Relaxed structures: CdMn3Te4

A uniaxial stress strained CdMn3Te4 along [11-20]. Positive strain is tensile. Indices refer to the conventional cell of the ordered crystal (P-3m1). The atoms and the rest of the lattice relaxed, so that the only stress is the imposed one.

CdMn3Te4 (P-3m1), +1% uniaxial strain along [11-20], spin-polarized, not the ground state, relaxed in PBE (VASP):
{"group": "C2/m", "cell": {"a": 7.319, "b": 4.282, "c": 12.659, "beta": 90.0}, "sites": [["Cd", "2a", 0, 0, 0], ["Mn", "2c", 0, 0, 0.5], ["Mn", "4i", 0.0001, 0, 0.2664], ["Te", "4i", 0.1662, 0.5, 0.6147], ["Te", "4i", 0.1666, 0.5, 0.1462]]}

CdMn3Te4 (P-3m1), +2% uniaxial strain along [11-20], spin-polarized, not the ground state, relaxed in PBE (VASP):
{"group": "C2/m", "cell": {"a": 7.295, "b": 4.325, "c": 12.608, "beta": 90.02}, "sites": [["Cd", "2a", 0, 0, 0], ["Mn", "2c", 0, 0, 0.5], ["Mn", "4i", 0.0004, 0, 0.7336], ["Te", "4i", 0.1657, 0.5, 0.3852], ["Te", "4i", 0.1666, 0.5, 0.8538]]}

CdMn3Te4 (P-3m1), +3% uniaxial strain along [11-20], spin-polarized, not the ground state, relaxed in PBE (VASP):
{"group": "C2/m", "cell": {"a": 7.271, "b": 4.367, "c": 12.559, "beta": 90.07}, "sites": [["Cd", "2a", 0, 0, 0], ["Mn", "2c", 0, 0, 0.5], ["Mn", "4i", 0.0008, 0, 0.7338], ["Te", "4i", 0.1651, 0.5, 0.3852], ["Te", "4i", 0.1668, 0.5, 0.8538]]}

CdMn3Te4 (P-3m1), +3% uniaxial strain along [11-20], other dimensions held, spin-polarized, not the ground state, relaxed in PBE (VASP):
{"group": "C2/m", "cell": {"a": 7.344, "b": 4.367, "c": 12.711, "beta": 90.0}, "sites": [["Cd", "2a", 0, 0, 0], ["Mn", "2c", 0, 0, 0.5], ["Mn", "4i", 0.0001, 0, 0.7334], ["Te", "4i", 0.166, 0.5, 0.385], ["Te", "4i", 0.1669, 0.5, 0.8541]]}
